Relaxed structures: MgSn5

In MgSn5, every Sn atom was replaced by Li, Ga, Ge or Pb. Each began in the structure of MgSn5, and the atoms and the lattice relaxed within its symmetry.

MgSn5 (P-62m), relaxed in PBEsol+SOC (VASP):
{"group": "P-62m", "cell": {"a": 5.694, "c": 5.418}, "sites": [["Mg", "1a", 0, 0, 0], ["Sn", "2c", "1/3", "2/3", 0], ["Sn", "3g", 0, 0.3259, 0.5]]}

MgSn5 (P-62m), relaxed in TM (VASP):
{"group": "P-62m", "cell": {"a": 5.65, "c": 5.356}, "sites": [["Mg", "1a", 0, 0, 0], ["Sn", "2c", "1/3", "2/3", 0], ["Sn", "3g", 0, 0.3251, 0.5]]}

MgSn5 (P-62m), relaxed in HSE06 (our DFT code):
{"group": "P-62m", "cell": {"a": 5.715, "c": 5.499}, "sites": [["Mg", "1a", 0, 0, 0], ["Sn", "2c", "1/3", "2/3", 0], ["Sn", "3g", 0, 0.3293, 0.5]]}

MgLi5 (P-62m), relaxed in r2SCAN (our DFT code):
{"group": "P-62m", "cell": {"a": 5.322, "c": 5.056}, "sites": [["Li", "2c", "1/3", "2/3", 0], ["Li", "3g", 0, 0.334, 0.5], ["Mg", "1a", 0, 0, 0]]}

MgLi5 (P-62m), relaxed in HSE06 (our DFT code):
{"group": "P-62m", "cell": {"a": 5.307, "c": 5.051}, "sites": [["Li", "2c", "1/3", "2/3", 0], ["Li", "3g", 0, 0.3344, 0.5], ["Mg", "1a", 0, 0, 0]]}

MgGa5 (P-62m), relaxed in HSE06 (our DFT code):
{"group": "P-62m", "cell": {"a": 5.163, "c": 4.891}, "sites": [["Ga", "2c", "1/3", "2/3", 0], ["Ga", "3g", 0, 0.3406, 0.5], ["Mg", "1a", 0, 0, 0]]}

MgGe5 (P-62m), relaxed in PBEsol (our DFT code):
{"group": "P-62m", "cell": {"a": 5.098, "c": 4.909}, "sites": [["Ge", "2c", "1/3", "2/3", 0], ["Ge", "3g", 0, 0.3321, 0.5], ["Mg", "1a", 0, 0, 0]]}

MgGe5 (P-62m), relaxed in r2SCAN (our DFT code):
{"group": "P-62m", "cell": {"a": 5.118, "c": 4.946}, "sites": [["Ge", "2c", "1/3", "2/3", 0], ["Ge", "3g", 0, 0.3295, 0.5], ["Mg", "1a", 0, 0, 0]]}

MgGe5 (P-62m), relaxed in TM (VASP):
{"group": "P-62m", "cell": {"a": 5.047, "c": 4.842}, "sites": [["Ge", "2c", "1/3", "2/3", 0], ["Ge", "3g", 0, 0.3305, 0.5], ["Mg", "1a", 0, 0, 0]]}

MgGe5 (P-62m), relaxed in HSE06 (our DFT code):
{"group": "P-62m", "cell": {"a": 5.134, "c": 4.943}, "sites": [["Ge", "2c", "1/3", "2/3", 0], ["Ge", "3g", 0, 0.3375, 0.5], ["Mg", "1a", 0, 0, 0]]}

MgPb5 (P-62m), relaxed in PBEsol+SOC (VASP):
{"group": "P-62m", "cell": {"a": 5.935, "c": 5.651}, "sites": [["Mg", "1a", 0, 0, 0], ["Pb", "2c", "1/3", "2/3", 0], ["Pb", "3g", 0, 0.3273, 0.5]]}

MgPb5 (P-62m), relaxed in r2SCAN (our DFT code):
{"group": "P-62m", "cell": {"a": 5.976, "c": 5.734}, "sites": [["Mg", "1a", 0, 0, 0], ["Pb", "2c", "1/3", "2/3", 0], ["Pb", "3g", 0, 0.3268, 0.5]]}

MgPb5 (P-62m), relaxed in TM (VASP):
{"group": "P-62m", "cell": {"a": 5.913, "c": 5.646}, "sites": [["Mg", "1a", 0, 0, 0], ["Pb", "2c", "1/3", "2/3", 0], ["Pb", "3g", 0, 0.3281, 0.5]]}

MgPb5 (P-62m), relaxed in HSE06 (our DFT code):
{"group": "P-62m", "cell": {"a": 5.987, "c": 5.72}, "sites": [["Mg", "1a", 0, 0, 0], ["Pb", "2c", "1/3", "2/3", 0], ["Pb", "3g", 0, 0.3305, 0.5]]}

MgLi5 (P-62m), held on the lattice of MgSn5, relaxed in PBEsol (our DFT code):
{"group": "P-62m", "cell": {"a": 5.69, "c": 5.418}, "sites": [["Li", "2c", "1/3", "2/3", 0], ["Li", "3g", 0, 0.3259, 0.5], ["Mg", "1a", 0, 0, 0]]}

MgLi5 (P-62m), held on the lattice of MgSn5, relaxed in r2SCAN (our DFT code):
{"group": "P-62m", "cell": {"a": 5.727, "c": 5.469}, "sites": [["Li", "2c", "1/3", "2/3", 0], ["Li", "3g", 0, 0.3259, 0.5], ["Mg", "1a", 0, 0, 0]]}

MgLi5 (P-62m), held on the lattice of MgSn5, relaxed in HSE06 (our DFT code):
{"group": "P-62m", "cell": {"a": 5.715, "c": 5.499}, "sites": [["Li", "2c", "1/3", "2/3", 0], ["Li", "3g", 0, 0.3253, 0.5], ["Mg", "1a", 0, 0, 0]]}
